Relaxed structures: RbAgPtF6

One point defect at a time was put into RbAgPtF6: Ag interstitial; Li interstitial; O interstitial. The perfect cell has 27 atoms. Its lattice was held, and the atoms relaxed.

RbAgPtF6 (P312), relaxed in PBEsol (our DFT code):
{"group": "P312", "cell": {"a": 6.0, "c": 5.555}, "sites": [["Ag", "1d", "1/3", "2/3", 0.5], ["F", "6l", 0.399, 0.0594, 0.693], ["Pt", "1f", "2/3", "1/3", 0.5], ["Rb", "1a", 0, 0, 0]]}

RbAgPtF6 (P312), relaxed in LDA (SIESTA) (doubtful: it relaxed to a cell whose proportions differ from the given one's by over 8%):
{"group": "P312", "cell": {"a": 5.974, "c": 4.935}, "sites": [["Ag", "1d", "1/3", "2/3", 0.5], ["F", "6l", 0.3988, 0.0553, 0.7106], ["Pt", "1f", "2/3", "1/3", 0.5], ["Rb", "1a", 0, 0, 0]]}

A neutral Ag interstitial in RbAgPtF6 (P312), 27-atom cell, spin-polarized, relaxed in PBEsol (our DFT code):
{"group": "R32", "cell": {"a": 10.393, "c": 16.665}, "sites": [["Ag", "3a", 0, 0, 0], ["Ag", "3b", 0, 0, 0.5], ["Ag", "6c", 0, 0, 0.3352], ["F", "18f", 0.0781, 0.2361, 0.5929], ["F", "18f", 0.0889, 0.5147, 0.6055], ["F", "18f", 0.0889, 0.2349, 0.271], ["Pt", "9d", 0, 0.3368, 0], ["Rb", "9e", 0, 0.6564, 0.5]]}

A neutral Ag interstitial in RbAgPtF6 (P312), 27-atom cell, spin-polarized, relaxed in r2SCAN (VASP):
{"group": "R32", "cell": {"a": 10.435, "c": 16.446}, "sites": [["Ag", "3a", 0, 0, 0], ["Ag", "3b", 0, 0, 0.5], ["Ag", "6c", 0, 0, 0.3256], ["F", "18f", 0.0751, 0.2283, 0.5925], ["F", "18f", 0.0893, 0.5121, 0.6031], ["F", "18f", 0.0925, 0.2382, 0.2679], ["Pt", "9d", 0, 0.3387, 0], ["Rb", "9e", 0, 0.6574, 0.5]]}

A neutral Ag interstitial in RbAgPtF6 (P312), 27-atom cell, spin-polarized, relaxed in LDA (SIESTA) (doubtful: it relaxed to a cell whose proportions differ from the given one's by over 8%):
{"group": "R32", "cell": {"a": 10.346, "c": 14.805}, "sites": [["Ag", "3a", 0, 0, 0], ["Ag", "3b", 0, 0, 0.5], ["Ag", "6c", 0, 0, 0.3093], ["F", "18f", 0.0811, 0.2353, 0.928], ["F", "18f", 0.0826, 0.2255, 0.595], ["F", "18f", 0.0895, 0.2416, 0.2596], ["Pt", "9d", 0, 0.335, 0], ["Rb", "9e", 0, 0.66, 0.5]]}

A neutral Li interstitial in RbAgPtF6 (P312), 27-atom cell, spin-polarized, relaxed in PBEsol (our DFT code):
28
Lattice="3.0001 -5.1963 -5.5549 -6.0002 0 -5.5549 3.0001 5.1963 -5.5549" pbc="T T T"
F -1.255 1.548 -12.86
F -1.183 -2.011 -12.651
F 2.444 0.442 -12.493
Rb -2.957 -5.067 -10.923
Ag 3.015 -1.738 -10.947
Rb -0.114 -0.028 -10.923
F 1.196 -2.063 -9.382
F 3.627 -0.011 -9.368
F -1.415 -3.463 -9.226
F -2.277 0.492 -9.225
F -2.238 3.348 -9.05
F 1.238 1.565 -9.045
Pt 0.229 -3.367 -8.168
Ag -2.989 -1.732 -8.241
Pt 2.987 1.498 -8.163
Pt -3.173 1.871 -8.164
Ag 0.015 3.467 -8.108
Li 3.023 -1.723 -7.913
F -0.69 -1.868 -7.309
F -4.013 0.328 -7.302
F 1.872 -3.142 -7.103
F 2.359 -0.032 -7.09
F -1.573 1.884 -6.939
F 2.173 2.882 -6.94
Rb 0.107 -0.097 -5.367
F 1.207 2.062 -3.818
F 0.728 -2.234 -3.676
F -1.958 0.28 -3.495

A neutral O interstitial in RbAgPtF6 (P312), 27-atom cell, relaxed in PBEsol (our DFT code):
28
Lattice="3.0001 -5.1963 -5.5549 -6.0002 0 -5.5549 3.0001 5.1963 -5.5549" pbc="T T T"
F 0.795 0.312 -14.292
F -0.708 -2.056 -12.946
F -1.492 1.859 -12.799
F 2.695 0.37 -12.455
Rb 0.051 0.089 -11.235
F -2.145 2.999 -9.616
F -2.274 0.202 -9.509
F 3.803 0.463 -9.477
F 1.365 1.891 -9.543
F 0.65 -1.965 -9.355
O -1.616 -3.499 -9.005
Ag 3.094 -1.593 -8.528
Ag -0.102 3.587 -8.475
Pt -2.97 1.685 -8.448
Pt 2.939 1.837 -8.399
Ag -2.938 -1.768 -8.35
Pt 0.087 -3.384 -8.142
F 2.132 0.358 -7.429
F -1.302 1.713 -7.449
F 1.838 -3.123 -7.275
F -3.728 0.304 -7.296
F 2.003 3.155 -7.319
F -0.786 -2.068 -7.009
Rb 0.018 0.098 -5.594
F 1.359 1.756 -3.89
F 0.814 -1.909 -3.805
F -2.102 0.451 -3.723
Rb -0.105 0 -0.238

A neutral O interstitial in RbAgPtF6 (P312), 27-atom cell, relaxed in r2SCAN (VASP):
28
Lattice="3.0124 -5.2176 -5.4819 -6.0247 0 -5.4819 3.0124 5.2176 -5.4819" pbc="T T T"
F 0.823 0.304 -14.069
F -0.649 -2.002 -12.861
F -1.521 1.866 -12.566
F 2.737 0.343 -12.239
Rb 0.048 0.088 -11.082
F -2.096 2.984 -9.612
F -2.303 0.175 -9.439
F 3.869 0.53 -9.37
F 1.362 1.879 -9.415
F 0.613 -1.937 -9.187
O -1.569 -3.6 -8.962
Ag 3.109 -1.626 -8.487
Pt -2.957 1.708 -8.404
Ag -0.09 3.632 -8.405
Ag -3.003 -1.786 -8.221
Pt 2.93 1.829 -8.249
Pt 0.092 -3.394 -7.983
F -1.282 1.71 -7.401
F 2.169 0.274 -7.342
F -3.748 0.377 -7.204
F 1.919 3.062 -7.115
F 1.785 -3.016 -7.032
F -0.928 -2.131 -6.891
Rb 0.034 0.067 -5.569
F 1.382 1.795 -3.918
F 0.74 -1.853 -3.659
F -1.966 0.506 -3.592
Rb -0.118 -0.014 -0.284
